Computed properties of CuAgHgSiS4 (Pc)

This crystal was derived from Cu2HgSiS4 (Pmn21) by replacing 50% of the Cu by Ag in an ordered pattern.

How was it computed?
Structure relaxed by HSE06 in the program VASP. Also run on that structure: G0W0@PBE (VASP).

Computing times, on virtual CPUs of a shared Intel Xeon server
Method | k-points | One run
HSE06 (VASP) | 2×2×2 | 6 min on 12 CPUs
r2SCAN (VASP) | 3×4×4 | 5.2 min on 8 CPUs
r2SCANh (VASP) | 2×2×2 | 3 min on 12 CPUs
G0W0@PBE (VASP) | 2×2×2 | 20 min on 16 CPUs
evGW0@r2SCAN (VASP) | 1×2×2 | 18 min on 16 CPUs
One run is the wall time to compute the 16-atom cell from scratch, at fixed geometry with those k-points, plus any analysis of its bands, orbitals and charges, which differs between methods. Semilocal runs correct the energies, forces and stresses of HSE06 (VASP) for a coarse k-mesh, and a single run's time leaves them out.

The G0W0@PBE gap is rough, as its basis and k-mesh aren't fully converged. Spin-orbit coupling is left out of the properties listed below, though the crystal holds Hg. The formation energy's elemental references include the S8 molecule. The HSE06 k-mesh is coarse, which can put its gap about 0.1 eV off.

Where are the atoms?
{"space_group": "Pc (No. 7)", "abc_angstrom": [6.456, 6.743, 10.03], "angles": [90, 129.76, 90], "sites": [["Si", "2a", 0.9939, 0.3228, 0.4995], ["S", "2a", 0.8812, 0.624, 0.4861], ["S", "2a", 0.3391, 0.6947, 0.0152], ["S", "2a", 0.0825, 0.1829, 0.7219], ["S", "2a", 0.6766, 0.1556, 0.2774], ["Ag", "2a", 0.2564, 0.1689, 0.2469], ["Cu", "2a", 0.7558, 0.1797, 0.7536], ["Hg", "2a", 0.4982, 0.6444, 0.4993]]}

What does the calculation predict?
Method | Band gap (eV) | Formation energy (eV/atom) | Volume per atom (Å³)
HSE06 | 1.69 | −0.468 | 20.98
G0W0@PBE | 1.15 | n/a | n/a

In HSE06 the gap is direct; the valence edge is mainly S p and Cu d; the conduction edge is mainly Hg s and S s. The self-consistent evGW0@r2SCAN in the program VASP gives a band gap of 1.30 eV. Local-orbital PBEsol in the program GPAW disagrees on the band gap, giving 0.43 eV. PBEsol in the program VASP disagrees on the band gap, giving 0.49 eV.

What is known of its stability?
At 0 K, the machine-learned potential PET-OMat-S finds no imaginary vibration in a supercell of 64 atoms. Its HSE06 energy of mixing from Cu2HgSiS4 and Ag2HgSiS4 in the Pmn21 structure is +4 meV/atom.